Relaxed structures: Ge2Ga2S5

In Ge2Ga2S5, every Ge atom was replaced by Sn or Pb. Each began in the structure of Ge2Ga2S5, and the atoms and the lattice relaxed within its symmetry.

Sn2Ga2S5 (P-3m1), held on the lattice of Ge2Ga2S5, relaxed in rev-vdW-DF2 (VASP):
{"group": "P-3m1", "cell": {"a": 3.657, "c": 15.005}, "sites": [["Ga", "2c", 0, 0, 0.3474], ["S", "1a", 0, 0, 0], ["S", "2d", "1/3", "2/3", 0.239], ["S", "2d", "1/3", "2/3", 0.5807], ["Sn", "2d", "1/3", "2/3", 0.8788]]}
